Crystal record: MoRh4Pt3 (R-3m)

MoRh4Pt3 was derived from MoRu4Pt3 (R-3m; itself made from Ru by substitution) by replacing Ru by Rh.

How was it computed?
PBE: plane-wave DFT (Quantum ESPRESSO), gave the structure
SevenNet-l3i5: machine-learned potential, relaxed for itself

Computing times, on virtual CPUs of a shared server
Method | k-points | One run
PBE (Quantum ESPRESSO) | 9×9×9 | 6.7 min on 16 CPUs
SevenNet-l3i5 | n/a | under 1 s on 1 CPU
One run is the wall time to compute the 8-atom cell from scratch, at fixed geometry with those k-points, plus any analysis of its bands, orbitals and charges, which differs between methods.

The density of states is a broadened average over interpolated bands, and can be 20% or more from the value at the Fermi level itself.

Where are the atoms?
data_MoRh4Pt3
_symmetry_space_group_name_H-M 'R-3m'
_symmetry_Int_Tables_number 166
_cell_length_a 5.521
_cell_length_b 5.521
_cell_length_c 13.449
_cell_angle_alpha 90
_cell_angle_beta 90
_cell_angle_gamma 120
loop_
_atom_site_label
_atom_site_fract_x
_atom_site_fract_y
_atom_site_fract_z
Mo1 0 0 0.5
Rh1 0 0.5 0
Rh2 0 0 0
Pt1 0 0.5 0.5

What does the calculation predict?
Property | Method and value
Formation energy (eV/atom) | PBE gives −0.098, SevenNet-l3i5 gives −0.110
Volume per atom (Å³) | PBE gives 14.79, SevenNet-l3i5 gives 15.00
Bulk modulus (GPa) | SevenNet-l3i5 gives 262
Density of states at E_F (states/eV per atom) | PBE gives 1.38

It has no band gap in PBE, and the states at the Fermi level are mainly Rh d and Pt d.

What is known of its stability?
At 0 K, SevenNet-l3i5 finds it unstable, with imaginary vibration at the zone centre (down to 76i cm⁻¹).